Crystal record: KRb5Au2Br4 (C2/m)

KRb5Au2Br4 was built from Rb3AuBr2 (Immm) by replacing 16.7% of the Rb by K in an ordered pattern.

Method
The DFT code relaxed the cell in HSE06, with the DFT code's soft PAW datasets, plane waves to 420 eV, Gaussian smearing of 0.02 eV, and energies, forces and stresses corrected to twice the k-points along each axis by r2SCAN's change. That geometry also served for the hybrid DD-r2SCANH. A copy was also relaxed with r2SCAN and the machine-learned potential MACE-MPA-0.

Computing times, on virtual CPUs of a shared Intel Xeon server
Method | k-points | One run
HSE06 | 2×2×2 | 2.2 min on 1 CPU
r2SCAN | 4×3×4 | 3 min on 1 CPU
DD-r2SCANH | 2×2×2 | 3.9 min on 2 CPUs
MACE-MPA-0 | n/a | under 1 s on 1 CPU
One run is the wall time to compute the 12-atom cell from scratch, at fixed geometry with those k-points, plus any analysis of its bands, orbitals and charges, which differs between methods. One run of DD-r2SCANH leaves out the run for its permittivity. Semilocal runs correct the energies, forces and stresses of HSE06 for a coarse k-mesh, and a single run's time leaves them out.

The formation energy's elemental references include the Br2 molecule. DD-r2SCANH is a dielectric-dependent global hybrid on r2SCAN, whose share of exact exchange is 1/ε∞. By the cell's electronic permittivity in r2SCAN, 1/ε∞ is 36.8%. The HSE06 k-mesh is coarse, which can put its gap about 0.05 eV off.

Structure
The crystal is monoclinic (C2/m). Its primitive cell in extended XYZ format, in Å:
12
Lattice="4.9227 6.9865 0 4.9218 -6.9859 0 -2.4613 -3.4932 -7.422" pbc="T T T"
Br 4.963 -3.486 -5.006
Br -0.041 -3.5 -5.006
Br 7.425 0.007 -2.416
Br 2.42 -0.007 -2.416
K 0 0 0
Rb 4.922 0 0
Rb 2.461 -3.493 -2.556
Rb 2.461 3.493 -2.534
Rb 0 0 -4.888
Rb 4.922 0 -4.866
Au 4.911 -3.551 0
Au 4.933 3.552 0

Properties
Property | HSE06 | r2SCAN | MACE-MPA-0 | DD-r2SCANH
Band gap (eV) | 3.78 | 3.71 | n/a | 5.20
Formation energy (eV/atom) | −1.347 | −1.467 | −1.349 | n/a
Volume per atom (Å³) | 42.54 | 40.90 | 41.62 | n/a
Bulk modulus (GPa) | 11 | 13 | 13 | n/a
Shear modulus (GPa) | 6 | 7 | 7 | n/a
Debye temperature from elasticity (K) | 120 | 124 | 125 | n/a

In HSE06 the gap is direct in this ordered cell.

Stability
At 0 K, PBEsol in a DFT program finds no imaginary vibration at the zone centre.